Relaxed structures: CoNi2Si6

Biaxial strain was applied to CoNi2Si6 in the (110) plane. Positive strain is tensile. Indices refer to the conventional cell of the ordered crystal (I4/mmm). On the cubic axes of the simpler crystal in which Co and Ni aren't told apart, (110) is of the type {100}. The atoms and the rest of the lattice relaxed, so that the only stress is the imposed one.

CoNi2Si6 (I4/mmm), -1% biaxial strain in the (110) plane, relaxed in PBE:
{"group": "Fmmm", "cell": {"a": 5.353, "b": 5.469, "c": 15.98}, "sites": [["Co", "4a", 0, 0, 0], ["Ni", "8i", 0, 0, 0.3324], ["Si", "8f", 0.25, 0.25, 0.25], ["Si", "16j", 0.25, 0.25, 0.0815]]}

CoNi2Si6 (I4/mmm), -0.5% biaxial strain in the (110) plane, relaxed in PBE:
{"group": "Fmmm", "cell": {"a": 5.38, "b": 5.438, "c": 16.061}, "sites": [["Co", "4a", 0, 0, 0], ["Ni", "8i", 0, 0, 0.3324], ["Si", "8f", 0.25, 0.25, 0.25], ["Si", "16j", 0.25, 0.25, 0.0815]]}

CoNi2Si6 (I4/mmm), +0.5% biaxial strain in the (110) plane, relaxed in PBE:
{"group": "Fmmm", "cell": {"a": 5.377, "b": 5.435, "c": 16.222}, "sites": [["Co", "4a", 0, 0, 0], ["Ni", "8i", 0, 0, 0.3325], ["Si", "8f", 0.25, 0.25, 0.25], ["Si", "16j", 0.25, 0.25, 0.0814]]}

CoNi2Si6 (I4/mmm), +1% biaxial strain in the (110) plane, relaxed in PBE:
{"group": "Fmmm", "cell": {"a": 5.347, "b": 5.462, "c": 16.303}, "sites": [["Co", "4a", 0, 0, 0], ["Ni", "8i", 0, 0, 0.3325], ["Si", "8f", 0.25, 0.25, 0.25], ["Si", "16j", 0.25, 0.25, 0.0813]]}

CoNi2Si6 (I4/mmm), +1% biaxial strain in the (110) plane, other dimensions held, relaxed in PBE:
{"group": "Fmmm", "cell": {"a": 5.407, "b": 5.462, "c": 16.303}, "sites": [["Co", "4a", 0, 0, 0], ["Ni", "8i", 0, 0, 0.3325], ["Si", "8f", 0.25, 0.25, 0.25], ["Si", "16j", 0.25, 0.25, 0.0813]]}
